Relaxed structures: SnGeSb2Te5

Films of SnGeSb2Te5 with (010) faces were cut to different thicknesses. Each has the bulk's composition, and bare surfaces. Indices refer to the conventional cell of the ordered crystal (Cm). The in-plane lattice was held at the bulk's, and all atoms relaxed.

The (010) surface of SnGeSb2Te5 (Cm), 6.1 Å film, relaxed in PBEsol:
18
Lattice="9.659 -0.0001 0 -0.0873 9.4885 0 0 0 16.0508" pbc="T T F"
Te 0.842 6.749 6.161
Te 4.852 4.57 6.497
Te 6.739 8.734 6.548
Te 2.88 1.027 6.577
Te 8.605 2.803 6.59
Sn 3.798 7.408 6.588
Sb 7.708 5.741 6.718
Sb 1.732 3.872 6.756
Ge 0.051 9.384 6.877
Ge 4.924 4.64 9.174
Sb 2.922 0.997 9.333
Sb 6.518 8.616 9.294
Sn 8.672 2.664 9.463
Te 1.953 3.99 9.503
Te 7.666 5.771 9.474
Te 3.732 7.547 9.461
Te -0.022 9.314 9.553
Te 5.715 2.004 9.89

The (010) surface of SnGeSb2Te5 (Cm), 9.2 Å film, relaxed in PBEsol:
27
Lattice="9.659 -0.0001 0 -0.0873 9.4885 0 0 0 19.1016" pbc="T T F"
Te 0.76 6.8 6.128
Te 2.718 0.952 6.558
Te 8.66 2.918 6.581
Sb 1.769 3.68 6.597
Sb 7.706 5.798 6.559
Sn 3.96 7.399 6.582
Te 6.677 8.636 6.571
Te 4.807 4.649 6.693
Ge 0.058 9.33 6.771
Sb 2.997 1.074 9.551
Te 5.745 2.015 9.551
Sn 8.781 2.737 9.551
Te 1.893 3.998 9.551
Ge 4.971 4.703 9.551
Te 7.686 5.776 9.551
Te 3.656 7.573 9.551
Sb 6.585 8.57 9.551
Te -0.05 9.351 9.551
Ge 0.058 9.33 12.331
Te 4.807 4.649 12.408
Te 2.718 0.952 12.543
Te 8.66 2.918 12.521
Sb 1.769 3.68 12.505
Sb 7.706 5.798 12.543
Sn 3.96 7.399 12.52
Te 6.677 8.636 12.53
Te 0.76 6.8 12.973

The (010) surface of SnGeSb2Te5 (Cm), 12.2 Å film, relaxed in PBEsol:
36
Lattice="9.659 -0.0001 0 -0.0873 9.4885 0 0 0 22.1524" pbc="T T F"
Te 0.865 6.643 6.075
Te 2.898 0.967 6.503
Te 8.688 2.684 6.452
Te 4.876 4.575 6.55
Te 6.787 8.653 6.497
Sn 3.726 7.43 6.558
Sb 1.652 3.915 6.652
Sb 7.563 5.816 6.701
Ge 0.148 0.042 6.862
Sb 2.868 1.074 9.305
Ge 4.95 4.778 9.283
Sb 6.511 8.695 9.342
Sn 8.646 2.695 9.422
Te 1.957 3.92 9.499
Te 7.707 5.728 9.51
Te 3.786 7.48 9.472
Te 0.009 9.319 9.58
Te 5.738 1.928 9.888
Te 0.865 6.672 12.264
Te 2.921 0.983 12.642
Te 4.883 4.575 12.572
Te 8.659 2.736 12.68
Sn 3.773 7.439 12.73
Te 6.742 8.664 12.653
Sb 1.725 3.951 12.811
Sb 7.654 5.818 12.847
Ge 0.164 0.034 12.87
Ge 4.934 4.786 15.29
Sb 2.777 1.072 15.451
Sb 6.438 8.66 15.5
Sn 8.6 2.686 15.594
Te 7.684 5.711 15.649
Te 0.003 9.32 15.603
Te 2.002 3.909 15.656
Te 3.815 7.429 15.7
Te 5.738 1.899 16.078
